Computed properties of ZrMnGa2 (Cmmm)

ZrMnGa2 was modelled from TiMnGa2 (Cmmm; itself made from TiGa by substitution) by replacing Ti by Zr.

VASP relaxed the cell in PBEsol, with PBE PAW potentials (Mn_pv, Ga_d, Zr_sv), a 500 eV cutoff, Gaussian smearing of 0.1 eV. A copy was also relaxed with the machine-learned potential PET-OMat-S.

Computing times, on virtual CPUs of a shared server
Method | k-points | One run
PBEsol (VASP) | 9×9×11 | 3.3 min on 12 CPUs
PET-OMat-S | n/a | under 1 s on 1 CPU
One run is the wall time to compute the 8-atom cell from scratch, at fixed geometry with those k-points, plus any analysis of its bands, orbitals and charges, which differs between methods.

The density of states is a broadened average over interpolated bands, and can be 20% or more from the value at the Fermi level itself. The formation energy's elemental references include antiferromagnetic fcc Mn. The spins were started parallel, and another order may lie lower.

Formation energy (eV/atom): PBEsol gives −0.325, PET-OMat-S gives −0.320
Spin moment per atom (μB): PBEsol gives 0.63
Volume per atom (Å³): PBEsol gives 15.78, PET-OMat-S gives 16.84
Bulk modulus (GPa): PET-OMat-S gives 101
Density of states at E_F (states/eV per atom): PBEsol gives 0.61

It has no band gap in PBEsol, and the states at the Fermi level are mainly Mn d and Zr d.

At 0 K, PET-OMat-S finds no imaginary vibration in a supercell of 64 atoms.

The crystal is orthorhombic (Cmmm). Its primitive cell in JSON:
{"lattice_angstrom": [[2.8103, -5.5993, 0.0], [2.8103, 5.5993, 0.0], [0.0, 0.0, 4.0104]], "species": ["Zr", "Zr", "Mn", "Mn", "Ga", "Ga", "Ga", "Ga"], "fractional": [[0.1336, 0.8664, 0.5], [0.8664, 0.1336, 0.5], [0.6143, 0.3857, 0.5], [0.3857, 0.6143, 0.5], [0.0, 0.5, 0.0], [0.5, 0.0, 0.0], [0.2696, 0.2696, 0.0], [0.7304, 0.7304, 0.0]]}